Relaxed structures: Ba3ZrRu2O9

One point defect at a time was put into Ba3ZrRu2O9: Ba vacancy (site 1 of 2); Ba vacancy (site 2 of 2). The perfect cell has 30 atoms. Its lattice was held, and the atoms relaxed.

Ba3ZrRu2O9 (P63/mmc), relaxed in r2SCAN-L (VASP):
{"group": "P6_3/mmc", "cell": {"a": 5.806, "c": 14.339}, "sites": [["Ba", "2b", 0, 0, 0.25], ["Ba", "4f", "1/3", "2/3", 0.0931], ["O", "6h", 0.0188, 0.5094, 0.75], ["O", "12k", 0.17, 0.3401, 0.5833], ["Ru", "4f", "1/3", "2/3", 0.6631], ["Zr", "2a", 0, 0, 0]]}

A neutral Ba vacancy (site 1 of 2) in Ba3ZrRu2O9 (P63/mmc), 30-atom cell, relaxed in r2SCAN (VASP):
{"group": "P-6m2", "cell": {"a": 5.801, "c": 14.305}, "sites": [["Ba", "1b", 0, 0, 0.5], ["Ba", "2h", "1/3", "2/3", 0.1448], ["Ba", "2i", "2/3", "1/3", 0.3386], ["O", "3j", 0.5171, 0.0342, 0], ["O", "3k", 0.0249, 0.5125, 0.5], ["O", "6n", 0.1703, 0.3406, 0.3335], ["O", "6n", 0.3517, 0.1758, 0.1697], ["Ru", "2h", "1/3", "2/3", 0.4118], ["Ru", "2i", "2/3", "1/3", 0.087], ["Zr", "2g", 0, 0, 0.2437]]}

A neutral Ba vacancy (site 1 of 2) in Ba3ZrRu2O9 (P63/mmc), 30-atom cell, relaxed in PBEsol (VASP):
{"group": "P-6m2", "cell": {"a": 5.747, "c": 14.234}, "sites": [["Ba", "1b", 0, 0, 0.5], ["Ba", "2h", "1/3", "2/3", 0.1438], ["Ba", "2i", "2/3", "1/3", 0.3385], ["O", "3j", 0.5161, 0.0322, 0], ["O", "3k", 0.0228, 0.5114, 0.5], ["O", "6n", 0.1705, 0.3411, 0.3337], ["O", "6n", 0.3521, 0.176, 0.1699], ["Ru", "2h", "1/3", "2/3", 0.4118], ["Ru", "2i", "2/3", "1/3", 0.0874], ["Zr", "2g", 0, 0, 0.2445]]}

A neutral Ba vacancy (site 1 of 2) in Ba3ZrRu2O9 (P63/mmc), 30-atom cell, relaxed in r2SCAN-L (VASP):
{"group": "P-6m2", "cell": {"a": 5.806, "c": 14.339}, "sites": [["Ba", "1b", 0, 0, 0.5], ["Ba", "2h", "1/3", "2/3", 0.1443], ["Ba", "2i", "2/3", "1/3", 0.3387], ["O", "3j", 0.5162, 0.0325, 0], ["O", "3k", 0.0232, 0.5116, 0.5], ["O", "6n", 0.17, 0.3399, 0.3334], ["O", "6n", 0.3514, 0.1757, 0.1701], ["Ru", "2h", "1/3", "2/3", 0.4117], ["Ru", "2i", "2/3", "1/3", 0.0872], ["Zr", "2g", 0, 0, 0.2439]]}

A neutral Ba vacancy (site 2 of 2) in Ba3ZrRu2O9 (P63/mmc), 30-atom cell, relaxed in r2SCAN (VASP):
29
Lattice="5.8009 0 0 -2.9005 5.0238 0 0 0 14.3046" pbc="T T T"
Zr 0 0 0.049
O 1.511 0.872 1.196
O 4.29 0.872 1.196
O 2.9 3.279 1.196
Ru 2.9 1.675 2.276
Ba 0 0 3.442
O 2.9 0.161 3.59
O 1.589 2.431 3.59
O 4.211 2.431 3.59
Ru 2.9 1.675 4.807
Ba 0 3.349 5.769
O 1.486 0.858 5.968
O 4.315 0.858 5.968
O 2.9 3.307 5.968
Zr 0 0 7.149
O 0 1.715 8.353
O -1.415 4.166 8.353
O 1.415 4.166 8.353
Ba 2.9 1.675 8.487
Ru 0 3.349 9.497
O -1.345 2.573 10.739
O 1.345 2.573 10.739
O 0 4.902 10.739
Ba 0 0 10.775
Ru 0 3.349 12.013
O 0 1.682 13.055
Ba 2.9 1.675 13.12
O -1.444 4.183 13.055
O 1.444 4.183 13.055

A neutral Ba vacancy (site 2 of 2) in Ba3ZrRu2O9 (P63/mmc), 30-atom cell, relaxed in PBEsol (VASP):
29
Lattice="5.7473 0 0 -2.8736 4.9773 0 0 0 14.2343" pbc="T T T"
Zr 0 0 0.047
O 1.497 0.864 1.188
O 4.251 0.864 1.188
O 2.874 3.249 1.188
Ru 2.874 1.659 2.267
Ba 0 0 3.416
O 2.874 0.149 3.574
O 1.565 2.414 3.574
O 4.182 2.414 3.574
Ru 2.874 1.659 4.792
Ba 0 3.318 5.728
O 1.477 0.853 5.944
O 4.27 0.853 5.944
O 2.874 3.272 5.944
Zr 0 0 7.116
O 0 1.704 8.314
O -1.398 4.126 8.314
O 1.398 4.126 8.314
Ba 2.874 1.659 8.454
Ru 0 3.318 9.445
Ba 0 0 10.727
O -1.342 2.543 10.683
O 1.342 2.543 10.683
O 0 4.868 10.683
Ru 0 3.318 11.95
O 0 1.67 12.99
O -1.427 4.142 12.99
O 1.427 4.142 12.99
Ba 2.874 1.659 13.059

A neutral Ba vacancy (site 2 of 2) in Ba3ZrRu2O9 (P63/mmc), 30-atom cell, relaxed in r2SCAN-L (VASP):
29
Lattice="5.8061 0 0 -2.903 5.0282 0 0 0 14.3393" pbc="T T T"
Zr 0 0 0.047
O 1.509 0.871 1.195
O 4.297 0.871 1.195
O 2.903 3.286 1.195
Ru 2.903 1.676 2.281
Ba 0 0 3.445
O 2.903 0.153 3.601
O 1.584 2.438 3.601
O 4.222 2.438 3.601
Ru 2.903 1.676 4.824
Ba 0 3.352 5.778
O 1.486 0.858 5.988
O 4.32 0.858 5.988
O 2.903 3.312 5.988
Zr 0 0 7.167
O 0 1.714 8.372
O -1.418 4.171 8.372
O 1.418 4.171 8.372
Ba 2.903 1.676 8.509
Ru 0 3.352 9.517
Ba 0 0 10.801
O -1.354 2.571 10.764
O 1.354 2.571 10.764
O 0 4.915 10.764
Ru 0 3.352 12.043
O 0 1.68 13.087
O -1.448 4.188 13.087
O 1.448 4.188 13.087
Ba 2.903 1.676 13.153
